La4Fe4Si3Ge5 (Cm)

This crystal was built from LaFeSi2 (P21/m) by replacing 62.5% of the Si by Ge in an ordered pattern.

Our DFT code relaxed the cell in r2SCAN, with our DFT code's soft PAW datasets, plane waves to 500 eV, Gaussian smearing of 0.1 eV. That geometry also served for the hybrid HSE06 (our DFT code). A copy was also relaxed with PBEsol (our DFT code).

Computing times, on virtual CPUs of a shared Intel Xeon server
Method | k-points | One run
r2SCAN (our DFT code) | 5×5×4 | 3.5 min on 2 CPUs
r2SCAN (VASP) | 5×5×4 | not given
PBEsol (our DFT code) | 5×5×4 | 4 min on 1 CPU
r2SCAN+rVV10 (our DFT code) | 5×5×4 | 2.7 min on 2 CPUs
HISS (our DFT code) | 5×5×4 | 6 min on 8 CPUs
HSE06 (our DFT code) | 5×5×4 | 3.5 min on 8 CPUs
One run is the wall time to compute the 16-atom cell from scratch, at fixed geometry with those k-points, plus any analysis of its bands, orbitals and charges, which differs between methods.

The properties listed below are for a state with no moment on Fe. HSE06 tends to make a metal's bands too wide and its moments too large, so a GGA is often nearer to measurement. The density of states is a broadened average over interpolated bands, and can be 20% or more from the value at the Fermi level itself. The k-mesh alone can make changes of about 3% in the density of states, so its trend here is hardly resolved.

The crystal is monoclinic (Cm). Its primitive cell in POSCAR format:
La4Fe4Si3Ge5
1.0
-4.4235 4.2071 0.0126
-4.4235 -4.2071 0.0126
2.3928 0 8.023
Ge Si Fe La
5 3 4 4
Direct
0.6038 0.8538 0.8952
0.9026 0.6404 0.1008
0.3904 0.1526 0.1008
0.2837 0.0343 0.4999
0.7843 0.5337 0.4999
0.1009 0.3509 0.8957
0.2173 0.4673 0.5003
0.7189 0.9689 0.5001
0.4854 0.7354 0.6028
0.9886 0.2386 0.6113
0.0124 0.761 0.3957
0.511 0.2624 0.3957
0.424 0.674 0.2097
0.919 0.169 0.2107
0.0796 0.8282 0.7907
0.5782 0.3296 0.7907

At 0 K, the machine-learned potential SevenNet-0 finds no imaginary vibration in a supercell of 64 atoms. Its r2SCAN energy of mixing from LaFeSi2 and LaFeGe2 in the P21/m structure is −10 meV/atom.

Method | Formation energy (eV/atom) | Volume per atom (Å³) | Density of states within 0.4 eV of E_F (states/eV per atom)
r2SCAN | −0.500 | 18.68 | 0.52
HSE06 | n/a | n/a | 0.36
PBEsol | −0.675 | 18.20 | 0.58

It has no band gap in r2SCAN. It has none in HISS or HSE06 either.